Relaxed structures: CuScAsCl

In a sheet of CuScAsCl, every Sc atom was replaced by Ga or In. Each began in the structure of CuScAsCl, and the atoms and the in-plane lattice relaxed within its symmetry.

A sheet of CuScAsCl, unstable to distortion according to a learned potential, relaxed in LDA (VASP):
4
Lattice="3.727 0 0 -1.8635 3.2276 0 0 0 16.9056" pbc="T T F"
As 1.863 1.076 6.48
Cu 0 0 7.289
Sc 1.863 1.076 9.073
Cl 0 2.152 10.442

A sheet of CuScAsCl, unstable to distortion according to a learned potential, relaxed in PBE (Quantum ESPRESSO):
4
Lattice="3.8623 0 0 -1.9312 3.3449 0 0 0 16.9056" pbc="T T F"
As 1.931 1.115 6.479
Cu 0 0 7.253
Sc 1.931 1.115 9.079
Cl 0 2.23 10.472

A sheet of CuScAsCl, unstable to distortion according to a learned potential, relaxed in r2SCAN (GPAW):
4
Lattice="3.843 0 0 -1.9215 3.3281 0 0 0 16.9056" pbc="T T F"
As 1.921 1.109 6.508
Cu 0 0 7.237
Sc 1.921 1.109 9.074
Cl 0 2.219 10.465

A sheet of CuScAsCl, unstable to distortion according to a learned potential, relaxed in RPBE (SIESTA):
4
Lattice="3.9551 0 0 -1.9775 3.4252 0 0 0 16.9056" pbc="T T F"
As 1.978 1.142 6.473
Cu 0 0 7.251
Sc 1.978 1.142 9.078
Cl 0 2.283 10.482

A sheet of CuGaAsCl, unstable to distortion according to a learned potential, relaxed in LDA (VASP):
4
Lattice="3.966 0 0 -1.983 3.4346 0 0 0 16.8953" pbc="T T F"
As 1.983 1.145 6.813
Cu 0 0 6.913
Ga 1.983 1.145 9.187
Cl 0 2.29 10.33

A sheet of CuGaAsCl, unstable to distortion according to a learned potential, relaxed in PBE (Quantum ESPRESSO):
4
Lattice="4.0815 0 0 -2.0408 3.5347 0 0 0 16.8953" pbc="T T F"
Cu 0 0 6.808
As 2.041 1.178 6.781
Ga 2.041 1.178 9.242
Cl 0 2.356 10.412

A sheet of CuGaAsCl, unstable to distortion according to a learned potential, relaxed in r2SCAN (GPAW):
4
Lattice="4.0369 0 0 -2.0185 3.4961 0 0 0 16.8953" pbc="T T F"
As 2.018 1.165 6.811
Cu 0 0 6.874
Ga 2.018 1.165 9.202
Cl 0 2.331 10.356

A sheet of CuGaAsCl, unstable to distortion according to a learned potential, relaxed in RPBE (SIESTA):
4
Lattice="4.1816 0 0 -2.0908 3.6214 0 0 0 16.8953" pbc="T T F"
Cu 0 0 6.788
As 2.091 1.207 6.752
Ga 2.091 1.207 9.259
Cl 0 2.414 10.444

A sheet of CuInAsCl, unstable to distortion according to a learned potential, relaxed in LDA (VASP):
4
Lattice="3.9905 0 0 -1.9953 3.4559 0 0 0 17.0788" pbc="T T F"
As 1.995 1.152 6.722
Cu 0 0 6.914
In 1.995 1.152 9.265
Cl 0 2.304 10.682

A sheet of CuInAsCl, unstable to distortion according to a learned potential, relaxed in PBE (Quantum ESPRESSO):
4
Lattice="4.1182 0 0 -2.0591 3.5664 0 0 0 17.0788" pbc="T T F"
As 2.059 1.189 6.696
Cu 0 0 6.785
In 2.059 1.189 9.335
Cl 0 2.378 10.768

A sheet of CuInAsCl, unstable to distortion according to a learned potential, relaxed in r2SCAN (GPAW):
4
Lattice="4.0701 0 0 -2.035 3.5248 0 0 0 17.0788" pbc="T T F"
As 2.035 1.175 6.722
Cu 0 0 6.859
In 2.035 1.175 9.285
Cl 0 2.35 10.718

A sheet of CuInAsCl, unstable to distortion according to a learned potential, relaxed in RPBE (SIESTA):
4
Lattice="4.2248 0 0 -2.1124 3.6588 0 0 0 17.0788" pbc="T T F"
As 2.112 1.22 6.673
Cu 0 0 6.758
In 2.112 1.22 9.356
Cl 0 2.439 10.795

A sheet of CuGaAsCl, held on the lattice of CuScAsCl, relaxed in LDA (VASP):
4
Lattice="3.7271 0 0 -1.8636 3.2278 0 0 0 16.9056" pbc="T T F"
As 1.864 1.076 6.638
Cu 0 0 7.281
Ga 1.864 1.076 9.006
Cl 0 2.152 10.36

A sheet of CuGaAsCl, held on the lattice of CuScAsCl, relaxed in PBE (Quantum ESPRESSO):
4
Lattice="3.8595 0 0 -1.9297 3.3424 0 0 0 16.9056" pbc="T T F"
As 1.93 1.114 6.671
Cu 0 0 6.988
Ga 1.93 1.114 9.137
Cl 0 2.228 10.488

A sheet of CuGaAsCl, held on the lattice of CuScAsCl, relaxed in r2SCAN (GPAW):
4
Lattice="3.8438 0 0 -1.9219 3.3288 0 0 0 16.9056" pbc="T T F"
As 1.922 1.11 6.715
Cu 0 0 7.057
Ga 1.922 1.11 9.099
Cl 0 2.219 10.414

A sheet of CuGaAsCl, held on the lattice of CuScAsCl, relaxed in RPBE (SIESTA):
4
Lattice="3.9549 0 0 -1.9774 3.425 0 0 0 16.9056" pbc="T T F"
As 1.977 1.142 6.688
Cu 0 0 6.842
Ga 1.977 1.142 9.2
Cl 0 2.283 10.554
